Relaxed structures: MgBeZnSe3

Shear strain was applied to MgBeZnSe3 between [1-100] and [0001]. The strain is the decrease of the right angle between them, in hundredths of a radian. Indices refer to the conventional cell of the ordered crystal (P3m1). Only the atoms relaxed in the strained cells.

MgBeZnSe3 (P3m1), relaxed in r2SCAN:
{"group": "P3m1", "cell": {"a": 3.941, "c": 9.813}, "sites": [["Be", "1c", "2/3", "1/3", 0.6641], ["Mg", "1a", 0, 0, 0.9955], ["Se", "1a", 0, 0, 0.2564], ["Se", "1b", "1/3", "2/3", 0.5961], ["Se", "1c", "2/3", "1/3", 0.8902], ["Zn", "1b", "1/3", "2/3", 0.3477]]}

MgBeZnSe3 (P3m1), relaxed in r2SCAN+rVV10:
{"group": "P3m1", "cell": {"a": 3.924, "c": 9.788}, "sites": [["Be", "1c", "2/3", "1/3", 0.6637], ["Mg", "1a", 0, 0, 0.9959], ["Se", "1a", 0, 0, 0.2565], ["Se", "1b", "1/3", "2/3", 0.596], ["Se", "1c", "2/3", "1/3", 0.8899], ["Zn", "1b", "1/3", "2/3", 0.3479]]}

MgBeZnSe3 (P3m1), +1.2% shear strain between [1-100] and [0001], relaxed in r2SCAN:
{"group": "Cm", "cell": {"a": 6.826, "b": 3.941, "c": 9.813, "beta": 90.69}, "sites": [["Be", "2a", 0.3333, 0, 0.6641], ["Mg", "2a", 0.0032, 0, 0.9955], ["Se", "2a", 0.1661, 0.5, 0.5961], ["Se", "2a", 0.3351, 0, 0.8902], ["Se", "2a", 0.4972, 0.5, 0.2564], ["Zn", "2a", 0.165, 0.5, 0.3476]]}

MgBeZnSe3 (P3m1), +1.2% shear strain between [1-100] and [0001], relaxed in PBEsol:
{"group": "Cm", "cell": {"a": 6.781, "b": 3.915, "c": 9.792, "beta": 90.69}, "sites": [["Be", "2a", 0.3335, 0, 0.6627], ["Mg", "2a", 0.0038, 0, 0.9963], ["Se", "2a", 0.1662, 0.5, 0.5965], ["Se", "2a", 0.3355, 0, 0.8881], ["Se", "2a", 0.4966, 0.5, 0.2576], ["Zn", "2a", 0.1645, 0.5, 0.3488]]}

MgBeZnSe3 (P3m1), +1.2% shear strain between [1-100] and [0001], relaxed in r2SCAN+rVV10:
{"group": "Cm", "cell": {"a": 6.797, "b": 3.924, "c": 9.788, "beta": 90.69}, "sites": [["Be", "2a", 0.3333, 0, 0.6637], ["Mg", "2a", 0.0035, 0, 0.9959], ["Se", "2a", 0.1661, 0.5, 0.596], ["Se", "2a", 0.3353, 0, 0.89], ["Se", "2a", 0.497, 0.5, 0.2565], ["Zn", "2a", 0.1648, 0.5, 0.3479]]}

MgBeZnSe3 (P3m1), +2.4% shear strain between [1-100] and [0001], relaxed in r2SCAN:
{"group": "Cm", "cell": {"a": 6.826, "b": 3.941, "c": 9.814, "beta": 91.38}, "sites": [["Be", "2a", 0.3332, 0, 0.6641], ["Mg", "2a", 0.0066, 0, 0.9956], ["Se", "2a", 0.1656, 0.5, 0.5961], ["Se", "2a", 0.337, 0, 0.8903], ["Se", "2a", 0.4943, 0.5, 0.2563], ["Zn", "2a", 0.1633, 0.5, 0.3476]]}

MgBeZnSe3 (P3m1), +2.4% shear strain between [1-100] and [0001], relaxed in PBEsol:
{"group": "Cm", "cell": {"a": 6.781, "b": 3.915, "c": 9.792, "beta": 91.38}, "sites": [["Be", "2a", 0.3337, 0, 0.6627], ["Mg", "2a", 0.0076, 0, 0.9964], ["Se", "2a", 0.1657, 0.5, 0.5965], ["Se", "2a", 0.3378, 0, 0.8882], ["Se", "2a", 0.493, 0.5, 0.2575], ["Zn", "2a", 0.1621, 0.5, 0.3487]]}

MgBeZnSe3 (P3m1), +2.4% shear strain between [1-100] and [0001], relaxed in r2SCAN+rVV10:
{"group": "Cm", "cell": {"a": 6.798, "b": 3.924, "c": 9.789, "beta": 91.38}, "sites": [["Be", "2a", 0.3333, 0, 0.6637], ["Mg", "2a", 0.0071, 0, 0.996], ["Se", "2a", 0.1655, 0.5, 0.596], ["Se", "2a", 0.3374, 0, 0.89], ["Se", "2a", 0.4938, 0.5, 0.2564], ["Zn", "2a", 0.1628, 0.5, 0.3479]]}

MgBeZnSe3 (P3m1), +3.6% shear strain between [1-100] and [0001], relaxed in r2SCAN:
{"group": "Cm", "cell": {"a": 6.827, "b": 3.941, "c": 9.815, "beta": 92.06}, "sites": [["Be", "2a", 0.3332, 0, 0.6642], ["Mg", "2a", 0.01, 0, 0.9958], ["Se", "2a", 0.1651, 0.5, 0.5961], ["Se", "2a", 0.339, 0, 0.8903], ["Se", "2a", 0.4913, 0.5, 0.2561], ["Zn", "2a", 0.1614, 0.5, 0.3476]]}

MgBeZnSe3 (P3m1), +3.6% shear strain between [1-100] and [0001], relaxed in PBEsol:
{"group": "Cm", "cell": {"a": 6.782, "b": 3.915, "c": 9.793, "beta": 92.06}, "sites": [["Be", "2a", 0.3339, 0, 0.6627], ["Mg", "2a", 0.0116, 0, 0.9966], ["Se", "2a", 0.1653, 0.5, 0.5965], ["Se", "2a", 0.3402, 0, 0.8882], ["Se", "2a", 0.4894, 0.5, 0.2572], ["Zn", "2a", 0.1596, 0.5, 0.3487]]}

MgBeZnSe3 (P3m1), +3.6% shear strain between [1-100] and [0001], relaxed in r2SCAN+rVV10:
{"group": "Cm", "cell": {"a": 6.798, "b": 3.924, "c": 9.79, "beta": 92.06}, "sites": [["Be", "2a", 0.3334, 0, 0.6637], ["Mg", "2a", 0.0108, 0, 0.9962], ["Se", "2a", 0.165, 0.5, 0.596], ["Se", "2a", 0.3396, 0, 0.89], ["Se", "2a", 0.4905, 0.5, 0.2562], ["Zn", "2a", 0.1607, 0.5, 0.3478]]}
